Relaxed structures: SrYFe2O5

In SrYFe2O5, every Y atom was replaced by La or Lu. Each began in the structure of SrYFe2O5, and the atoms and the lattice relaxed within its symmetry.

SrYFe2O5 (P4/mmm), spin-polarized, unstable to distortion according to a learned potential, relaxed in N12 (VASP) (doubtful):
{"group": "P4/mmm", "cell": {"a": 3.787, "c": 7.106}, "sites": [["Fe", "2h", 0.5, 0.5, 0.2758], ["O", "1c", 0.5, 0.5, 0], ["O", "4i", 0, 0.5, 0.2997], ["Sr", "1a", 0, 0, 0], ["Y", "1b", 0, 0, 0.5]]}

SrYFe2O5 (P4/mmm), spin-polarized, unstable to distortion according to a learned potential, relaxed in r2SCAN+rVV10 (our DFT code):
{"group": "P4/mmm", "cell": {"a": 3.867, "c": 7.268}, "sites": [["Fe", "2h", 0.5, 0.5, 0.2731], ["O", "1c", 0.5, 0.5, 0], ["O", "4i", 0, 0.5, 0.304], ["Sr", "1a", 0, 0, 0], ["Y", "1b", 0, 0, 0.5]]}

SrLaFe2O5 (P4/mmm), spin-polarized, unstable to distortion according to a learned potential, relaxed in PBEsol (our DFT code):
{"group": "P4/mmm", "cell": {"a": 3.851, "c": 7.379}, "sites": [["Fe", "2h", 0.5, 0.5, 0.2617], ["La", "1b", 0, 0, 0.5], ["O", "1c", 0.5, 0.5, 0], ["O", "4i", 0, 0.5, 0.2827], ["Sr", "1a", 0, 0, 0]]}

SrLaFe2O5 (P4/mmm), spin-polarized, unstable to distortion according to a learned potential, relaxed in N12 (VASP) (doubtful):
{"group": "P4/mmm", "cell": {"a": 3.847, "c": 7.334}, "sites": [["Fe", "2h", 0.5, 0.5, 0.2593], ["La", "1b", 0, 0, 0.5], ["O", "1c", 0.5, 0.5, 0], ["O", "4i", 0, 0.5, 0.283], ["Sr", "1a", 0, 0, 0]]}

SrLaFe2O5 (P4/mmm), spin-polarized, unstable to distortion according to a learned potential, relaxed in r2SCAN+rVV10 (our DFT code):
{"group": "P4/mmm", "cell": {"a": 3.93, "c": 7.495}, "sites": [["Fe", "2h", 0.5, 0.5, 0.2597], ["La", "1b", 0, 0, 0.5], ["O", "1c", 0.5, 0.5, 0], ["O", "4i", 0, 0.5, 0.2887], ["Sr", "1a", 0, 0, 0]]}

SrLuFe2O5 (P4/mmm), spin-polarized, unstable to distortion according to a learned potential, relaxed in PBEsol (our DFT code):
{"group": "P4/mmm", "cell": {"a": 3.789, "c": 7.044}, "sites": [["Fe", "2h", 0.5, 0.5, 0.2805], ["Lu", "1b", 0, 0, 0.5], ["O", "1c", 0.5, 0.5, 0], ["O", "4i", 0, 0.5, 0.3022], ["Sr", "1a", 0, 0, 0]]}

SrLuFe2O5 (P4/mmm), spin-polarized, unstable to distortion according to a learned potential, relaxed in N12 (VASP) (doubtful):
{"group": "P4/mmm", "cell": {"a": 3.774, "c": 7.062}, "sites": [["Fe", "2h", 0.5, 0.5, 0.2791], ["Lu", "1b", 0, 0, 0.5], ["O", "1c", 0.5, 0.5, 0], ["O", "4i", 0, 0.5, 0.303], ["Sr", "1a", 0, 0, 0]]}

SrLuFe2O5 (P4/mmm), spin-polarized, unstable to distortion according to a learned potential, relaxed in r2SCAN+rVV10 (our DFT code):
{"group": "P4/mmm", "cell": {"a": 3.848, "c": 7.211}, "sites": [["Fe", "2h", 0.5, 0.5, 0.2769], ["Lu", "1b", 0, 0, 0.5], ["O", "1c", 0.5, 0.5, 0], ["O", "4i", 0, 0.5, 0.3084], ["Sr", "1a", 0, 0, 0]]}
